Monoclinic SrLu2Mn2O7 from first principles

The starting structure is that of BaTb2Mn2O7 (C2/m), with Ba replaced by Sr, and Tb replaced by Lu. With the Lu_3 pseudopotential, Lu's bonds to O and F come out up to about 1% shorter than in all-electron runs with the same functional, and volumes up to 4% smaller.

VASP relaxed the atoms and the lattice in PBE+U, with PBE PAW potentials (O, Mn_pv, Sr_sv, Lu_3), a 520 eV cutoff, Gaussian smearing of 0.05 eV, U = 3.9 eV on Mn d and 4×4×4 k-points along the computed cell's own vectors. r2SCAN was run once at that geometry, with no U, from the same starting spins. The spins are collinear and spin–orbit coupling is left out, so no moment has an orbital part. An atom's moment is the part within a sphere round it, so the atoms' moments needn't add up to the cell's. In a test, such moments on V to Ni lay typically 0.2 to 0.4 μB from measured ordered moments. In a test, a search of spin orders like the one below ended with antiparallel spins for three in four known antiferromagnets, and with parallel ones for seven in eight ferromagnets.

Computing times, on virtual CPUs of a shared Intel Xeon server
Method | k-points | Work | Runs | Total CPU time
PBE+U (VASP) | 4×4×4 | 1 cell of 24 atoms, relaxed | 6 | 6.1 h
r2SCAN (VASP) | 4×4×4 | 1 cell of 24 atoms, fixed geometry | 1 | 2 h
A total includes any relaxation, mostly from another method's geometry, and further runs for band edges, spin states, other properties or references, whose cells and meshes can differ.

In a metal, r2SCAN tends to overstate moments. The PBE+U formation energy is against the pure elements, each relaxed by the same method but with no U on Mn. It includes the fitted corrections of Wang et al. (2021) that the Materials Project uses: −0.687 eV for each O and −1.668 eV for each Mn. In a test on known compounds, such values lay typically 0.05 eV per atom from measured enthalpies, and over 0.18 in one case of ten. It doesn't show whether the crystal is stable against other compounds.

The crystal is monoclinic, C2/m (No. 12), with a = 5.562 Å, b = 19.313 Å, c = 5.499 Å, β = 90.0°. These and the sites are of the conventional cell, and the computed one has 24 atoms.

Element | Site | Position | Spin moment in PBE+U (μB) | Spin moment in r2SCAN (μB)
O | 4h | 0, 0.1213, 1/2 | −0.03 | 0.02
O | 4h | 0, 0.4056, 1/2 | −0.04 | 0.00
O | 8j | 0.1607, 0.2875, 0.2930 | 0.00 | 0.02
O | 4g | 0, 0.1365, 0 | −0.04 | 0.02
O | 4i | 0.1942, 0, 0.7762 | −0.04 | 0.03
O | 4g | 0, 0.3938, 0 | −0.03 | 0.02
Mn | 8j | 0.2585, 0.3953, 0.2417 | 3.97 | 3.79
Sr | 4i | 0.2651, 0, 0.2544 | 0.00 | 0.00
Lu | 8j | 0.2804, 0.1840, 0.2819 | 0.01 | 0.01

Property | Method and value
Net spin moment of the 24-atom cell | PBE+U gives 16.00 μB, r2SCAN gives 16.00 μB
Formation energy | PBE+U gives −3.067 eV/atom
Volume | PBE+U gives 12.31 Å³ per atom

In PBE+U the state given has parallel spins, and no gap or one of under 0.1 eV. Its spins started with sizes of 5 μB on Mn. The crystal was first relaxed from a start with parallel spins, and two other patterns of signs were then tried at that geometry. The first state is the one given. The nearest other had antiparallel spins that cancel, and lay 99 meV per atom of Mn above it. An order that wasn't tried may lie lower. The relaxation kept the symmetry of the atoms and their starting spins. Any distortions of under 0.02 Å were then averaged out.